Relaxed structures: K2CaSnO4

One point defect at a time was put into K2CaSnO4: K-on-Ca antisite; Sn vacancy; Ca-on-Sn antisite. The perfect cell has 32 atoms. Its lattice was held, and the atoms relaxed.

A neutral K-on-Ca antisite in K2CaSnO4 (P2/m), 32-atom cell, spin-polarized, relaxed in r2SCAN:
{"group": "C2/m", "cell": {"a": 11.674, "b": 13.335, "c": 7.249, "beta": 122.38}, "sites": [["Ca", "2c", 0, 0, 0.5], ["Ca", "4h", 0, 0.2524, 0.5], ["K", "2a", 0, 0, 0], ["K", "2b", 0, 0.5, 0], ["K", "2d", 0, 0.5, 0.5], ["K", "4g", 0, 0.2424, 0], ["K", "8j", 0.2444, 0.3757, 0.9944], ["O", "4i", 0.238, 0, 0.691], ["O", "4i", 0.2475, 0, 0.3148], ["O", "8j", 0.038, 0.1262, 0.3197], ["O", "8j", 0.0465, 0.3674, 0.3034], ["O", "8j", 0.2383, 0.2527, 0.6862], ["Sn", "8j", 0.2466, 0.1249, 0.5013]]}

A neutral K-on-Ca antisite in K2CaSnO4 (P2/m), 32-atom cell, spin-polarized, relaxed in PBEsol:
{"group": "C2/m", "cell": {"a": 11.644, "b": 13.336, "c": 7.211, "beta": 122.43}, "sites": [["Ca", "2c", 0, 0, 0.5], ["Ca", "4h", 0, 0.2522, 0.5], ["K", "2a", 0, 0, 0], ["K", "2b", 0, 0.5, 0], ["K", "2d", 0, 0.5, 0.5], ["K", "4g", 0, 0.2423, 0], ["K", "8j", 0.2439, 0.3756, 0.9938], ["O", "4i", 0.2382, 0, 0.6937], ["O", "4i", 0.2475, 0, 0.3129], ["O", "8j", 0.0372, 0.1259, 0.319], ["O", "8j", 0.0448, 0.3669, 0.302], ["O", "8j", 0.2382, 0.2526, 0.6886], ["Sn", "8j", 0.2475, 0.1251, 0.5025]]}

A neutral K-on-Ca antisite in K2CaSnO4 (P2/m), 32-atom cell, spin-polarized, relaxed in r2SCAN+D3(BJ):
{"group": "C2/m", "cell": {"a": 11.621, "b": 13.272, "c": 7.22, "beta": 122.44}, "sites": [["Ca", "2c", 0, 0, 0.5], ["Ca", "4h", 0, 0.2525, 0.5], ["K", "2a", 0, 0, 0], ["K", "2b", 0, 0.5, 0], ["K", "2d", 0, 0.5, 0.5], ["K", "4g", 0, 0.2423, 0], ["K", "8j", 0.2445, 0.3758, 0.9944], ["O", "4i", 0.2382, 0, 0.6915], ["O", "4i", 0.2475, 0, 0.3141], ["O", "8j", 0.0371, 0.1262, 0.3185], ["O", "8j", 0.0456, 0.3675, 0.3023], ["O", "8j", 0.2385, 0.2526, 0.6869], ["Sn", "8j", 0.2467, 0.1249, 0.5013]]}

A neutral Sn vacancy in K2CaSnO4 (P2/m), 32-atom cell, spin-polarized, relaxed in r2SCAN:
{"group": "C2/m", "cell": {"a": 11.674, "b": 13.335, "c": 7.249, "beta": 122.38}, "sites": [["Ca", "8j", 0.2443, 0.1262, 0.4919], ["K", "2a", 0, 0, 0], ["K", "2b", 0, 0.5, 0], ["K", "4g", 0, 0.2666, 0], ["K", "8j", 0.2445, 0.1263, 0.9977], ["O", "4i", 0.2141, 0.5, 0.6868], ["O", "4i", 0.2417, 0.5, 0.2721], ["O", "8j", 0.0112, 0.38, 0.3179], ["O", "8j", 0.0125, 0.1515, 0.2937], ["O", "8j", 0.2106, 0.2512, 0.6832], ["Sn", "2d", 0, 0.5, 0.5], ["Sn", "4h", 0, 0.2546, 0.5]]}

A neutral Sn vacancy in K2CaSnO4 (P2/m), 32-atom cell, spin-polarized, relaxed in PBEsol:
{"group": "C2/m", "cell": {"a": 11.644, "b": 13.336, "c": 7.211, "beta": 122.43}, "sites": [["Ca", "8j", 0.2447, 0.1244, 0.4983], ["K", "2a", 0, 0, 0], ["K", "2b", 0, 0.5, 0], ["K", "4g", 0, 0.2679, 0], ["K", "8j", 0.2419, 0.1241, 0.9913], ["O", "4i", 0.2166, 0.5, 0.6886], ["O", "4i", 0.2368, 0.5, 0.2707], ["O", "8j", 0.01, 0.3801, 0.3174], ["O", "8j", 0.0149, 0.1539, 0.2937], ["O", "8j", 0.2131, 0.2527, 0.6859], ["Sn", "2d", 0, 0.5, 0.5], ["Sn", "4h", 0, 0.2547, 0.5]]}

A neutral Sn vacancy in K2CaSnO4 (P2/m), 32-atom cell, spin-polarized, relaxed in r2SCAN+D3(BJ):
{"group": "C2/m", "cell": {"a": 11.621, "b": 13.272, "c": 7.22, "beta": 122.44}, "sites": [["Ca", "8j", 0.2441, 0.1262, 0.4921], ["K", "2a", 0, 0, 0], ["K", "2b", 0, 0.5, 0], ["K", "4g", 0, 0.2658, 0], ["K", "8j", 0.2448, 0.1261, 0.9978], ["O", "4i", 0.2146, 0.5, 0.6875], ["O", "4i", 0.2425, 0.5, 0.2722], ["O", "8j", 0.0111, 0.3798, 0.317], ["O", "8j", 0.0119, 0.1502, 0.2935], ["O", "8j", 0.2114, 0.2512, 0.6846], ["Sn", "2d", 0, 0.5, 0.5], ["Sn", "4h", 0, 0.2544, 0.5]]}

A neutral Ca-on-Sn antisite in K2CaSnO4 (P2/m), 32-atom cell, spin-polarized, relaxed in r2SCAN:
{"group": "C2/m", "cell": {"a": 11.674, "b": 13.335, "c": 7.249, "beta": 122.38}, "sites": [["Ca", "2c", 0, 0, 0.5], ["Ca", "8j", 0.25, 0.126, 0.4939], ["K", "2a", 0, 0, 0], ["K", "2b", 0, 0.5, 0], ["K", "4g", 0, 0.258, 0], ["K", "8j", 0.249, 0.1259, 0.0009], ["O", "4i", 0.2118, 0.5, 0.6875], ["O", "4i", 0.2366, 0, 0.7031], ["O", "8j", 0.0104, 0.3767, 0.319], ["O", "8j", 0.0134, 0.1392, 0.3049], ["O", "8j", 0.2124, 0.2489, 0.6866], ["Sn", "2d", 0, 0.5, 0.5], ["Sn", "4h", 0, 0.2495, 0.5]]}

A neutral Ca-on-Sn antisite in K2CaSnO4 (P2/m), 32-atom cell, spin-polarized, relaxed in PBEsol:
{"group": "C2/m", "cell": {"a": 11.644, "b": 13.336, "c": 7.211, "beta": 122.43}, "sites": [["Ca", "2c", 0, 0, 0.5], ["Ca", "8j", 0.25, 0.1258, 0.4976], ["K", "2a", 0, 0, 0], ["K", "2b", 0, 0.5, 0], ["K", "4g", 0, 0.2572, 0], ["K", "8j", 0.2486, 0.1251, 0.9984], ["O", "4i", 0.2138, 0.5, 0.6881], ["O", "4i", 0.2357, 0, 0.6995], ["O", "8j", 0.0099, 0.3772, 0.3162], ["O", "8j", 0.0135, 0.1389, 0.3037], ["O", "8j", 0.2132, 0.2503, 0.688], ["Sn", "2d", 0, 0.5, 0.5], ["Sn", "4h", 0, 0.2499, 0.5]]}

A neutral Ca-on-Sn antisite in K2CaSnO4 (P2/m), 32-atom cell, spin-polarized, relaxed in r2SCAN+D3(BJ):
{"group": "C2/m", "cell": {"a": 11.621, "b": 13.272, "c": 7.22, "beta": 122.44}, "sites": [["Ca", "2c", 0, 0, 0.5], ["Ca", "8j", 0.2498, 0.1261, 0.4933], ["K", "2a", 0, 0, 0], ["K", "2b", 0, 0.5, 0], ["K", "4g", 0, 0.2582, 0], ["K", "8j", 0.2489, 0.1259, 0.001], ["O", "4i", 0.2125, 0.5, 0.6886], ["O", "4i", 0.2369, 0, 0.7042], ["O", "8j", 0.0103, 0.3766, 0.3182], ["O", "8j", 0.0132, 0.1388, 0.3041], ["O", "8j", 0.2132, 0.2487, 0.6878], ["Sn", "2d", 0, 0.5, 0.5], ["Sn", "4h", 0, 0.2493, 0.5]]}
